Relaxed structures: AsSbSTe2

Biaxial strain was applied to a sheet of AsSbSTe2 in its plane. Positive strain is tensile. Only the atoms relaxed in the strained cells.

A sheet of AsSbSTe2, relaxed in PBEsol (VASP):
5
Lattice="3.9984 0 0 -1.9992 3.4627 0 0 0 19.6377" pbc="T T F"
Te 0 2.308 6.503
As 1.999 1.154 8.105
Te 0 0 9.945
Sb 0 2.308 12.036
S 1.999 1.154 13.379

A sheet of AsSbSTe2, -1.5% biaxial strain in its plane, relaxed in PBEsol (VASP):
5
Lattice="3.9379 0 0 -1.9689 3.4103 0 0 0 19.6377" pbc="T T F"
Te 0 2.274 6.454
As 1.969 1.137 8.078
Te 0 0 9.943
Sb 0 2.274 12.057
S 1.969 1.137 13.436

A sheet of AsSbSTe2, +1.5% biaxial strain in its plane, relaxed in PBEsol (VASP):
5
Lattice="4.0578 0 0 -2.0289 3.5141 0 0 0 19.6377" pbc="T T F"
Te 0 2.343 6.549
As 2.029 1.171 8.129
Te 0 0 9.947
Sb 0 2.343 12.017
S 2.029 1.171 13.326

A sheet of AsSbSTe2, +3% biaxial strain in its plane, relaxed in PBEsol (VASP):
5
Lattice="4.1178 0 0 -2.0589 3.5661 0 0 0 19.6377" pbc="T T F"
Te 0 2.377 6.598
As 2.059 1.189 8.155
Te 0 0 9.948
Sb 0 2.377 11.998
S 2.059 1.189 13.27
